Computed properties of Y4N3F3 (C2)

This crystal was modelled from Sc4N3F3 (C2; itself made from In2O3 by substitution) by replacing Sc by Y.

Method
VASP relaxed the cell in PBEsol, with PBE PAW potentials (N, F, Y_sv), a 520 eV cutoff, Gaussian smearing of 0.1 eV. That geometry also served for r2SCAN (Quantum ESPRESSO). A copy was also relaxed with the machine-learned potential PET-MAD-S 1.6.

Computing times, on virtual CPUs of a shared server
Method | k-points | One run
PBEsol (VASP) | 7×7×6 | not given
r2SCAN (Quantum ESPRESSO) | 7×7×6 | 10 min on 12 CPUs
PET-MAD-S 1.6 | n/a | under 1 s on 1 CPU
One run is the wall time to compute the 10-atom cell from scratch, at fixed geometry with those k-points, plus any analysis of its bands, orbitals and charges, which differs between methods.

Structure
The crystal is monoclinic (C2). Its primitive cell in extended XYZ format, in Å:
10
Lattice="5.6057 -2.6689 0.1319 5.6057 2.6689 0.1319 -3.0079 0 5.0777" pbc="T T T"
N 4.141 0.536 5.102
N 4.063 0.536 0.239
N 4.102 -2.654 2.671
F 5.606 -2.327 0.132
F 6.235 -0.339 3.195
F 1.969 -0.339 2.146
Y 2.593 1.217 3.624
Y 5.61 1.217 1.718
Y 4.689 -1.593 4.529
Y 3.515 -1.593 0.813

Properties
Band gap (eV): PBEsol gives 1.62, r2SCAN gives 2.04
Formation energy (eV/atom): PBEsol gives −2.543, PET-MAD-S 1.6 gives −2.764
Volume per atom (Å³): PBEsol gives 15.41, PET-MAD-S 1.6 gives 15.87
Bulk modulus (GPa): PET-MAD-S 1.6 gives 103
Harmonic-mean electron mass (m_e): PBEsol gives 0.572, r2SCAN gives 0.602
Harmonic-mean hole mass (m_e): PBEsol gives 2.31, r2SCAN gives 2.32

In PBEsol the gap is indirect; the valence edge is mainly N p.

Stability
At 0 K, PET-MAD-S 1.6 finds no imaginary vibration in a supercell of 80 atoms.